Relaxed structures: InAl2N3

A uniaxial stress strained InAl2N3 along [11-20]. Positive strain is tensile. Indices refer to the conventional cell of the ordered crystal (P-3m1). The atoms and the rest of the lattice relaxed, so that the only stress is the imposed one.

InAl2N3 (P-3m1), relaxed in SG4 (VASP):
{"group": "P-3m1", "cell": {"a": 2.999, "c": 7.443}, "sites": [["Al", "2d", "1/3", "2/3", 0.8444], ["In", "1b", 0, 0, 0.5], ["N", "1a", 0, 0, 0], ["N", "2d", "1/3", "2/3", 0.3035]]}

InAl2N3 (P-3m1), relaxed in optB88-vdW (VASP):
{"group": "P-3m1", "cell": {"a": 3.021, "c": 7.514}, "sites": [["Al", "2d", "1/3", "2/3", 0.8447], ["In", "1b", 0, 0, 0.5], ["N", "1a", 0, 0, 0], ["N", "2d", "1/3", "2/3", 0.3025]]}

InAl2N3 (P-3m1), -0.8% uniaxial strain along [11-20], relaxed in r2SCAN (VASP):
{"group": "C2/m", "cell": {"a": 5.213, "b": 2.977, "c": 7.46, "beta": 90.25}, "sites": [["Al", "4i", 0.1653, 0.5, 0.1553], ["In", "2c", 0, 0, 0.5], ["N", "2a", 0, 0, 0], ["N", "4i", 0.1682, 0.5, 0.6964]]}

InAl2N3 (P-3m1), -0.8% uniaxial strain along [11-20], relaxed in PBEsol (Quantum ESPRESSO):
{"group": "C2/m", "cell": {"a": 5.215, "b": 2.979, "c": 7.457, "beta": 90.22}, "sites": [["Al", "4i", 0.1654, 0.5, 0.1558], ["In", "2c", 0, 0, 0.5], ["N", "2a", 0, 0, 0], ["N", "4i", 0.1681, 0.5, 0.6955]]}

InAl2N3 (P-3m1), -0.8% uniaxial strain along [11-20], relaxed in SG4 (VASP):
{"group": "C2/m", "cell": {"a": 5.207, "b": 2.975, "c": 7.45, "beta": 90.21}, "sites": [["Al", "4i", 0.1654, 0.5, 0.1555], ["In", "2c", 0, 0, 0.5], ["N", "2a", 0, 0, 0], ["N", "4i", 0.1681, 0.5, 0.6966]]}

InAl2N3 (P-3m1), -0.8% uniaxial strain along [11-20], relaxed in optB88-vdW (VASP):
{"group": "C2/m", "cell": {"a": 5.247, "b": 2.997, "c": 7.52, "beta": 90.25}, "sites": [["Al", "4i", 0.1652, 0.5, 0.1553], ["In", "2c", 0, 0, 0.5], ["N", "2a", 0, 0, 0], ["N", "4i", 0.1683, 0.5, 0.6976]]}

InAl2N3 (P-3m1), +0.8% uniaxial strain along [11-20], relaxed in r2SCAN (VASP):
{"group": "C2/m", "cell": {"a": 5.184, "b": 3.025, "c": 7.449, "beta": 90.25}, "sites": [["Al", "4i", 0.168, 0.5, 0.8446], ["In", "2c", 0, 0, 0.5], ["N", "2a", 0, 0, 0], ["N", "4i", 0.1651, 0.5, 0.3038]]}

InAl2N3 (P-3m1), +0.8% uniaxial strain along [11-20], relaxed in PBEsol (Quantum ESPRESSO):
{"group": "C2/m", "cell": {"a": 5.188, "b": 3.027, "c": 7.444, "beta": 90.22}, "sites": [["Al", "4i", 0.1679, 0.5, 0.844], ["In", "2c", 0, 0, 0.5], ["N", "2a", 0, 0, 0], ["N", "4i", 0.1652, 0.5, 0.3048]]}

InAl2N3 (P-3m1), +0.8% uniaxial strain along [11-20], relaxed in SG4 (VASP):
{"group": "C2/m", "cell": {"a": 5.181, "b": 3.023, "c": 7.437, "beta": 90.21}, "sites": [["Al", "4i", 0.1679, 0.5, 0.8444], ["In", "2c", 0, 0, 0.5], ["N", "2a", 0, 0, 0], ["N", "4i", 0.1653, 0.5, 0.3036]]}

InAl2N3 (P-3m1), +0.8% uniaxial strain along [11-20], relaxed in optB88-vdW (VASP):
{"group": "C2/m", "cell": {"a": 5.219, "b": 3.045, "c": 7.509, "beta": 90.25}, "sites": [["Al", "4i", 0.1681, 0.5, 0.8446], ["In", "2c", 0, 0, 0.5], ["N", "2a", 0, 0, 0], ["N", "4i", 0.1651, 0.5, 0.3026]]}

InAl2N3 (P-3m1), +1.6% uniaxial strain along [11-20], relaxed in r2SCAN (VASP):
{"group": "C2/m", "cell": {"a": 5.171, "b": 3.049, "c": 7.444, "beta": 90.5}, "sites": [["Al", "4i", 0.1693, 0.5, 0.8445], ["In", "2c", 0, 0, 0.5], ["N", "2a", 0, 0, 0], ["N", "4i", 0.1637, 0.5, 0.3039]]}

InAl2N3 (P-3m1), +1.6% uniaxial strain along [11-20], relaxed in PBEsol (Quantum ESPRESSO):
{"group": "C2/m", "cell": {"a": 5.176, "b": 3.051, "c": 7.437, "beta": 90.45}, "sites": [["Al", "4i", 0.1691, 0.5, 0.844], ["In", "2c", 0, 0, 0.5], ["N", "2a", 0, 0, 0], ["N", "4i", 0.1639, 0.5, 0.3049]]}

InAl2N3 (P-3m1), +1.6% uniaxial strain along [11-20], relaxed in SG4 (VASP):
{"group": "C2/m", "cell": {"a": 5.169, "b": 3.047, "c": 7.431, "beta": 90.42}, "sites": [["Al", "4i", 0.1691, 0.5, 0.8443], ["In", "2c", 0, 0, 0.5], ["N", "2a", 0, 0, 0], ["N", "4i", 0.1639, 0.5, 0.3038]]}

InAl2N3 (P-3m1), +1.6% uniaxial strain along [11-20], relaxed in optB88-vdW (VASP):
{"group": "C2/m", "cell": {"a": 5.205, "b": 3.069, "c": 7.504, "beta": 90.5}, "sites": [["Al", "4i", 0.1695, 0.5, 0.8446], ["In", "2c", 0, 0, 0.5], ["N", "2a", 0, 0, 0], ["N", "4i", 0.1636, 0.5, 0.3027]]}

InAl2N3 (P-3m1), +1.6% uniaxial strain along [11-20], other dimensions held, relaxed in r2SCAN (VASP):
{"group": "C2/m", "cell": {"a": 5.198, "b": 3.049, "c": 7.455, "beta": 90.0}, "sites": [["Al", "4i", 0.1686, 0.5, 0.1556], ["In", "2c", 0, 0, 0.5], ["N", "2a", 0, 0, 0], ["N", "4i", 0.164, 0.5, 0.696]]}

InAl2N3 (P-3m1), +1.6% uniaxial strain along [11-20], other dimensions held, relaxed in PBEsol (Quantum ESPRESSO):
{"group": "C2/m", "cell": {"a": 5.201, "b": 3.051, "c": 7.45, "beta": 90.0}, "sites": [["Al", "4i", 0.1685, 0.5, 0.1561], ["In", "2c", 0, 0, 0.5], ["N", "2a", 0, 0, 0], ["N", "4i", 0.1641, 0.5, 0.6951]]}

InAl2N3 (P-3m1), +1.6% uniaxial strain along [11-20], other dimensions held, relaxed in SG4 (VASP):
{"group": "C2/m", "cell": {"a": 5.194, "b": 3.047, "c": 7.443, "beta": 90.0}, "sites": [["Al", "4i", 0.1686, 0.5, 0.1557], ["In", "2c", 0, 0, 0.5], ["N", "2a", 0, 0, 0], ["N", "4i", 0.1642, 0.5, 0.6962]]}

InAl2N3 (P-3m1), +1.6% uniaxial strain along [11-20], other dimensions held, relaxed in optB88-vdW (VASP):
{"group": "C2/m", "cell": {"a": 5.233, "b": 3.069, "c": 7.514, "beta": 90.0}, "sites": [["Al", "4i", 0.1688, 0.5, 0.1555], ["In", "2c", 0, 0, 0.5], ["N", "2a", 0, 0, 0], ["N", "4i", 0.1638, 0.5, 0.6973]]}
